Relaxed structures: InAlO3

Films of InAlO3 with (11-20) faces were cut to different thicknesses. Each has the bulk's composition, and bare surfaces. Indices refer to the conventional cell of the ordered crystal (R3c). The in-plane lattice was held at the bulk's, and all atoms relaxed.

The (11-20) surface of InAlO3 (R3c), 5.1 Å film, relaxed in LDA (VASP):
20
Lattice="7.3617 0 0 -0.2679 5.2926 0 0 0 17.6597" pbc="T T F"
O 4.537 2.774 6.681
O 0.522 4.608 6.857
O 2.932 0.713 7.03
In 2.743 3.905 7.211
In 6.275 3.599 7.585
Al 4.56 1.263 7.695
Al 1.206 0.841 7.769
O 6.647 1.389 7.883
O 1.595 2.563 8.341
O 4.452 4.808 8.349
O 4.586 2.161 9.311
O 1.461 5.21 9.318
O 6.513 4.035 9.777
Al 1.072 3.488 9.891
Al 4.426 3.909 9.965
In 6.409 0.953 10.075
In 2.877 1.259 10.449
O 2.798 3.359 10.63
O 0.656 1.962 10.803
O 4.671 0.128 10.979

The (11-20) surface of InAlO3 (R3c), 7.7 Å film, relaxed in LDA (VASP):
30
Lattice="7.3617 0 0 -0.2679 5.2926 0 0 0 20.2147" pbc="T T F"
O 4.513 2.727 6.644
O 0.522 4.58 6.778
O 2.913 0.655 7.03
In 2.744 3.853 7.311
In 6.247 3.617 7.455
Al 4.545 1.192 7.636
Al 1.16 0.84 7.68
O 6.613 1.361 7.797
O 4.476 4.755 8.377
O 1.607 2.536 8.455
O 4.415 2.076 9.234
O 1.517 0.032 9.261
O 6.535 3.62 9.603
In 6.396 1.409 9.968
Al 4.656 3.795 10.06
In 2.715 1.409 10.247
Al 0.975 3.795 10.154
O 2.854 3.62 10.612
O 5.198 0.032 10.954
O 0.734 2.076 10.98
O 5.288 2.536 11.76
O 0.796 4.755 11.838
O 2.932 1.361 12.418
Al 4.841 0.84 12.535
Al 0.864 1.192 12.578
In 2.566 3.617 12.76
In 6.425 3.853 12.904
O 6.594 0.655 13.185
O 4.203 4.58 13.437
O 0.832 2.727 13.571

The (11-20) surface of InAlO3 (R3c), 10.2 Å film, relaxed in LDA (VASP):
40
Lattice="7.3617 0 0 -0.2679 5.2926 0 0 0 22.7696" pbc="T T F"
O 4.49 2.722 6.658
O 0.51 4.553 6.739
O 2.908 0.64 7.056
In 2.747 3.845 7.331
In 6.233 3.601 7.443
Al 1.121 0.809 7.649
Al 4.554 1.178 7.656
O 6.591 1.333 7.776
O 1.579 2.526 8.449
O 4.47 4.749 8.432
O 1.432 0.015 9.235
O 4.417 2.046 9.248
O 6.525 3.561 9.558
In 6.423 1.366 9.994
Al 0.922 3.755 10.114
Al 4.686 3.787 10.11
In 2.666 1.422 10.153
O 2.838 3.662 10.582
O 0.747 2.063 11.026
O 5.346 0.002 11.12
O 5.212 2.648 11.65
O 0.613 4.709 11.744
O 2.972 1.016 12.187
In 2.532 4.068 12.617
Al 1.056 1.109 12.656
Al 4.82 1.141 12.66
In 6.289 4.012 12.776
O 6.659 0.914 13.211
O 1.298 2.661 13.535
O 4.283 4.692 13.521
O 4.604 2.103 14.338
O 1.445 5.172 14.32
O 6.457 3.98 14.994
Al 0.987 3.455 15.121
Al 4.421 3.824 15.114
In 6.367 0.955 15.326
In 2.881 1.199 15.438
O 2.774 3.287 15.714
O 0.644 1.907 16.031
O 4.624 0.075 16.111
